Relaxed structures: HfC

In strained HfC, one C atom in 16 was replaced by B, N or P. All runs used one cell of 32 atoms, in which the atoms and the lattice normal to the strained plane relaxed.

HfC (I4/mmm), under -0.8% of biaxial strain in the (001) plane, relaxed in PBE (VASP):
{"group": "I4/mmm", "cell": {"a": 3.26, "c": 4.663}, "sites": [["C", "2b", 0, 0, 0.5], ["Hf", "2a", 0, 0, 0]]}

B substituting for C in HfC (I4/mmm), under -0.8% of biaxial strain in the (001) plane, 1 in 16, relaxed in PBE (VASP):
{"group": "I4/mmm", "cell": {"a": 9.22, "c": 9.354}, "sites": [["B", "2a", 0, 0, 0], ["C", "2b", 0, 0, 0.5], ["C", "4c", 0, 0.5, 0], ["C", "8h", 0.2495, 0.2495, 0.5], ["C", "16n", 0, 0.2505, 0.2506], ["Hf", "4d", 0, 0.5, 0.25], ["Hf", "4e", 0, 0, 0.2534], ["Hf", "8f", 0.25, 0.25, 0.25], ["Hf", "8i", 0, 0.2536, 0], ["Hf", "8j", 0, 0.2499, 0.5]]}

N substituting for C in HfC (I4/mmm), under -0.8% of biaxial strain in the (001) plane, 1 in 16, relaxed in PBE (VASP):
{"group": "I4/mmm", "cell": {"a": 9.22, "c": 9.31}, "sites": [["C", "2b", 0, 0, 0.5], ["C", "4c", 0, 0.5, 0], ["C", "8h", 0.2493, 0.2493, 0], ["C", "16n", 0, 0.2494, 0.2493], ["Hf", "4d", 0, 0.5, 0.25], ["Hf", "4e", 0, 0, 0.2511], ["Hf", "8f", 0.25, 0.25, 0.25], ["Hf", "8i", 0, 0.2504, 0], ["Hf", "8j", 0, 0.2501, 0.5], ["N", "2a", 0, 0, 0]]}

P substituting for C in HfC (I4/mmm), under -0.8% of biaxial strain in the (001) plane, 1 in 16, relaxed in PBE (VASP):
{"group": "I4/mmm", "cell": {"a": 9.22, "c": 9.445}, "sites": [["C", "2b", 0, 0, 0.5], ["C", "4c", 0, 0.5, 0], ["C", "8h", 0.2492, 0.2492, 0.5], ["C", "16n", 0, 0.2507, 0.2508], ["Hf", "4d", 0, 0.5, 0.25], ["Hf", "4e", 0, 0, 0.2621], ["Hf", "8f", 0.25, 0.25, 0.25], ["Hf", "8i", 0, 0.2625, 0], ["Hf", "8j", 0, 0.2498, 0.5], ["P", "2a", 0, 0, 0]]}
